Trigonal Ag2InBiI6 from first principles

This crystal was modelled from K2InBiI6 (R3) by replacing K by Ag.

We optimised the atoms and lattice with plane-wave PBEsol in GPAW, keeping the symmetry. For comparison we relaxed it with the hybrid HSE06 (our DFT code) and r2SCAN (our DFT code).

Computing times, on virtual CPUs of a shared AMD EPYC server
Method | k-points | One run
PBEsol (GPAW) | 4×4×4 | not given
r2SCAN (our DFT code) | 4×4×4 | 52 s on 1 CPU
mBEEF (VASP) | 4×4×4 | not given
LC-ωPBE (VASP) | 2×2×2 | not given
HSE06 (our DFT code) | 2×2×2 | 74 s on 1 CPU
One run is the wall time to compute the 10-atom cell from scratch, at fixed geometry with those k-points, plus any analysis of its bands, orbitals and charges, which differs between methods. Semilocal runs correct the energies, forces and stresses of HSE06 (our DFT code) for a coarse k-mesh, and a single run's time leaves them out.

An atom moved by 1.4 Å as the cell relaxed, so its bonds may not be those that it was built with. Spin-orbit coupling is left out of the properties listed below, though the crystal holds Bi and I. The formation energy's elemental references include the I2 molecule. The HSE06 k-mesh is coarse, which can put its gap about 0.05 eV off.

The crystal is trigonal (R3). Its primitive cell in extended XYZ format, in Å:
10
Lattice="3.8364 2.2149 7.66 -3.8364 2.2149 7.66 0 -4.4298 7.66" pbc="T T T"
Ag 0 0 22.247
Ag 0 0 13.172
In 0 0 18.145
I 2.705 -0.022 12.847
I -1.371 -2.331 12.847
I -1.333 2.353 12.847
I 1.114 -2.294 8.709
I -2.543 0.182 8.709
I 1.429 2.112 8.709
Bi 0 0 7.098

Property | Method and value
Band gap (eV) | PBEsol gives 1.39, HSE06 gives 2.42, r2SCAN gives 1.89
Formation energy (eV/atom) | PBEsol gives −0.491, HSE06 gives −0.523, r2SCAN gives −0.551
Volume per atom (Å³) | PBEsol gives 39.05, HSE06 gives 42.60, r2SCAN gives 41.37
Bulk modulus (GPa) | r2SCAN gives 12

In PBEsol the gap is direct; the valence edge is mainly I p and In s. LC-ωPBE typically makes a semiconductor's gap 4.5 eV too wide. The hybrid LC-ωPBE in the program VASP disagrees on the band gap, giving 7.15 eV. The machine-learned potential PET-MAD-S 1.6 has no result, as it relaxes the crystal to another structure.

At 0 K, PBEsol in our DFT code finds no imaginary vibration at the zone centre, though r2SCAN finds a vibration that is very soft or unstable.